Relaxed structures: RbNa2AuO2

In RbNa2AuO2, every Au atom was replaced by Cu or Ag. Each began in the structure of RbNa2AuO2, and the atoms and the lattice relaxed within its symmetry.

RbNa2AuO2 (Pnnm), relaxed in LDA+U (SIESTA):
{"group": "Pnnm", "cell": {"a": 5.527, "b": 9.677, "c": 3.959}, "sites": [["Au", "2c", 0, 0.5, 0], ["Na", "4g", 0.0837, 0.7314, 0.5], ["O", "4g", 0.2363, 0.6566, 0], ["Rb", "2a", 0, 0, 0]]}

RbNa2CuO2 (Pnnm), relaxed in PBEsol (our DFT code):
{"group": "Pnnm", "cell": {"a": 5.454, "b": 9.656, "c": 4.048}, "sites": [["Cu", "2c", 0, 0.5, 0], ["Na", "4g", 0.042, 0.7229, 0.5], ["O", "4g", 0.1981, 0.6476, 0], ["Rb", "2a", 0, 0, 0]]}

RbNa2CuO2 (Pnnm), relaxed in r2SCAN (our DFT code):
{"group": "Pnnm", "cell": {"a": 5.496, "b": 9.502, "c": 4.08}, "sites": [["Cu", "2c", 0, 0.5, 0], ["Na", "4g", 0.0428, 0.7237, 0.5], ["O", "4g", 0.1952, 0.651, 0], ["Rb", "2a", 0, 0, 0]]}

RbNa2CuO2 (Pnnm), relaxed in LDA+U (SIESTA):
{"group": "Pnnm", "cell": {"a": 5.431, "b": 9.245, "c": 3.992}, "sites": [["Cu", "2c", 0, 0.5, 0], ["Na", "4g", 0.0579, 0.7268, 0.5], ["O", "4g", 0.208, 0.6501, 0], ["Rb", "2a", 0, 0, 0]]}

RbNa2AgO2 (Pnnm), relaxed in PBEsol (our DFT code):
{"group": "Pnnm", "cell": {"a": 5.593, "b": 10.16, "c": 3.979}, "sites": [["Ag", "2c", 0, 0.5, 0], ["Na", "4g", 0.0688, 0.7283, 0.5], ["O", "4g", 0.228, 0.6526, 0], ["Rb", "2a", 0, 0, 0]]}

RbNa2AgO2 (Pnnm), relaxed in LDA+U (SIESTA):
{"group": "Pnnm", "cell": {"a": 5.543, "b": 9.806, "c": 3.917}, "sites": [["Ag", "2c", 0, 0.5, 0], ["Na", "4g", 0.0828, 0.7322, 0.5], ["O", "4g", 0.2366, 0.6544, 0], ["Rb", "2a", 0, 0, 0]]}

RbNa2AgO2 (Pnnm), held on the lattice of RbNa2AuO2, relaxed in HSE06 (our DFT code):
{"group": "Pnnm", "cell": {"a": 5.626, "b": 10.124, "c": 4.038}, "sites": [["Ag", "2c", 0, 0.5, 0], ["Na", "4g", 0.0701, 0.7291, 0.5], ["O", "4g", 0.2253, 0.6553, 0], ["Rb", "2a", 0, 0, 0]]}

RbNa2AgO2 (Pnnm), held on the lattice of RbNa2AuO2, relaxed in PBEsol (our DFT code):
{"group": "Pnnm", "cell": {"a": 5.581, "b": 10.054, "c": 4.02}, "sites": [["Ag", "2c", 0, 0.5, 0], ["Na", "4g", 0.0726, 0.729, 0.5], ["O", "4g", 0.2285, 0.6539, 0], ["Rb", "2a", 0, 0, 0]]}

RbNa2AgO2 (Pnnm), held on the lattice of RbNa2AuO2, relaxed in r2SCAN (our DFT code):
{"group": "Pnnm", "cell": {"a": 5.63, "b": 9.899, "c": 4.045}, "sites": [["Ag", "2c", 0, 0.5, 0], ["Na", "4g", 0.0751, 0.7301, 0.5], ["O", "4g", 0.2279, 0.6578, 0], ["Rb", "2a", 0, 0, 0]]}

RbNa2AgO2 (Pnnm), held on the lattice of RbNa2AuO2, relaxed in LDA+U (SIESTA):
{"group": "Pnnm", "cell": {"a": 5.527, "b": 9.676, "c": 3.959}, "sites": [["Ag", "2c", 0, 0.5, 0], ["Na", "4g", 0.0873, 0.7331, 0.5], ["O", "4g", 0.2371, 0.6562, 0], ["Rb", "2a", 0, 0, 0]]}
